Relaxed structures: B2NP

In B2NP, one P atom in 16 was replaced by S or Te. All runs used one cell of 64 atoms, in which the atoms and the lattice relaxed.

B2NP (Pmc21), relaxed in r2SCAN+SOC:
{"group": "Pmc2_1", "cell": {"a": 2.884, "b": 5.033, "c": 4.784}, "sites": [["B", "2a", 0, 0.1371, 0.4703], ["B", "2b", 0.5, 0.2891, 0.0277], ["N", "2a", 0, 0.1446, 0.1266], ["P", "2b", 0.5, 0.3335, 0.6254]]}
